Relaxed structures: PdZnF6

In PdZnF6, every Zn atom was replaced by Mg, Ca or Cd. Each began in the structure of PdZnF6, and the atoms and the lattice relaxed within its symmetry.

PdZnF6 (R-3), relaxed in r2SCAN (our DFT code):
{"group": "R-3", "cell": {"a": 4.954, "c": 13.647}, "sites": [["F", "18f", 0.0102, 0.3594, 0.2485], ["Pd", "3b", 0, 0, 0.5], ["Zn", "3a", 0, 0, 0]]}

PdZnF6 (R-3), relaxed in PBEsol (our DFT code):
{"group": "R-3", "cell": {"a": 5.004, "c": 13.57}, "sites": [["F", "18f", 0.0109, 0.6468, 0.2487], ["Pd", "3b", 0, 0, 0.5], ["Zn", "3a", 0, 0, 0]]}

PdZnF6 (R-3), relaxed in LDA (Quantum ESPRESSO):
{"group": "R-3", "cell": {"a": 4.807, "c": 13.515}, "sites": [["F", "18f", 0.0025, 0.3244, 0.5824], ["Pd", "3b", 0, 0, 0.5], ["Zn", "3a", 0, 0, 0]]}

PdZnF6 (R-3), relaxed in optB88-vdW (SIESTA):
{"group": "R-3", "cell": {"a": 4.908, "c": 13.834}, "sites": [["F", "18f", 0.005, 0.3261, 0.4182], ["Pd", "3b", 0, 0, 0.5], ["Zn", "3a", 0, 0, 0]]}

PdMgF6 (R-3), relaxed in r2SCAN (our DFT code):
{"group": "R-3", "cell": {"a": 4.953, "c": 13.546}, "sites": [["F", "18f", 0.009, 0.6456, 0.2488], ["Mg", "3a", 0, 0, 0], ["Pd", "3b", 0, 0, 0.5]]}

PdMgF6 (R-3), relaxed in PBEsol (our DFT code):
{"group": "R-3", "cell": {"a": 5.014, "c": 13.505}, "sites": [["F", "18f", 0.0104, 0.3694, 0.2488], ["Mg", "3a", 0, 0, 0], ["Pd", "3b", 0, 0, 0.5]]}

PdMgF6 (R-3), relaxed in LDA (Quantum ESPRESSO):
{"group": "R-3", "cell": {"a": 4.811, "c": 13.417}, "sites": [["F", "18f", 0.0078, 0.349, 0.2494], ["Mg", "3a", 0, 0, 0], ["Pd", "3b", 0, 0, 0.5]]}

PdMgF6 (R-3), relaxed in optB88-vdW (SIESTA):
{"group": "R-3", "cell": {"a": 4.914, "c": 13.765}, "sites": [["F", "18f", 0.003, 0.6796, 0.5822], ["Mg", "3a", 0, 0, 0], ["Pd", "3b", 0, 0, 0.5]]}

PdCaF6 (R-3), relaxed in r2SCAN (our DFT code):
{"group": "R-3", "cell": {"a": 5.183, "c": 14.661}, "sites": [["Ca", "3a", 0, 0, 0], ["F", "18f", 0.0054, 0.704, 0.4235], ["Pd", "3b", 0, 0, 0.5]]}

PdCaF6 (R-3), relaxed in PBEsol (our DFT code):
{"group": "R-3", "cell": {"a": 5.297, "c": 14.475}, "sites": [["Ca", "3a", 0, 0, 0], ["F", "18f", 0.0091, 0.7116, 0.577], ["Pd", "3b", 0, 0, 0.5]]}

PdCaF6 (R-3), relaxed in LDA (Quantum ESPRESSO):
{"group": "R-3", "cell": {"a": 4.983, "c": 14.509}, "sites": [["Ca", "3a", 0, 0, 0], ["F", "18f", 0.015, 0.3699, 0.0892], ["Pd", "3b", 0, 0, 0.5]]}

PdCaF6 (R-3), relaxed in optB88-vdW (SIESTA):
{"group": "R-3", "cell": {"a": 5.113, "c": 14.694}, "sites": [["Ca", "3a", 0, 0, 0], ["F", "18f", 0.0128, 0.374, 0.0891], ["Pd", "3b", 0, 0, 0.5]]}

PdCdF6 (R-3), relaxed in r2SCAN (our DFT code):
{"group": "R-3", "cell": {"a": 5.087, "c": 14.464}, "sites": [["Cd", "3a", 0, 0, 0], ["F", "18f", 0.0123, 0.7009, 0.4225], ["Pd", "3b", 0, 0, 0.5]]}

PdCdF6 (R-3), relaxed in PBEsol (our DFT code):
{"group": "R-3", "cell": {"a": 5.145, "c": 14.341}, "sites": [["Cd", "3a", 0, 0, 0], ["F", "18f", 0.0068, 0.306, 0.4221], ["Pd", "3b", 0, 0, 0.5]]}

PdCdF6 (R-3), relaxed in LDA (Quantum ESPRESSO):
{"group": "R-3", "cell": {"a": 4.927, "c": 14.319}, "sites": [["Cd", "3a", 0, 0, 0], ["F", "18f", 0.0076, 0.3675, 0.0884], ["Pd", "3b", 0, 0, 0.5]]}

PdCdF6 (R-3), relaxed in optB88-vdW (SIESTA):
{"group": "R-3", "cell": {"a": 5.062, "c": 14.513}, "sites": [["Cd", "3a", 0, 0, 0], ["F", "18f", 0.0061, 0.6341, 0.0885], ["Pd", "3b", 0, 0, 0.5]]}

PdMgF6 (R-3), held on the lattice of PdZnF6, relaxed in r2SCAN (our DFT code):
{"group": "R-3", "cell": {"a": 4.954, "c": 13.646}, "sites": [["F", "18f", 0.0089, 0.365, 0.2486], ["Mg", "3a", 0, 0, 0], ["Pd", "3b", 0, 0, 0.5]]}

PdMgF6 (R-3), held on the lattice of PdZnF6, relaxed in PBEsol (our DFT code):
{"group": "R-3", "cell": {"a": 5.004, "c": 13.569}, "sites": [["F", "18f", 0.0103, 0.6412, 0.2487], ["Mg", "3a", 0, 0, 0], ["Pd", "3b", 0, 0, 0.5]]}

PdMgF6 (R-3), held on the lattice of PdZnF6, relaxed in LDA (Quantum ESPRESSO):
{"group": "R-3", "cell": {"a": 4.807, "c": 13.515}, "sites": [["F", "18f", 0.0077, 0.6576, 0.2492], ["Mg", "3a", 0, 0, 0], ["Pd", "3b", 0, 0, 0.5]]}

PdMgF6 (R-3), held on the lattice of PdZnF6, relaxed in optB88-vdW (SIESTA):
{"group": "R-3", "cell": {"a": 4.908, "c": 13.835}, "sites": [["F", "18f", 0.0033, 0.3234, 0.5821], ["Mg", "3a", 0, 0, 0], ["Pd", "3b", 0, 0, 0.5]]}
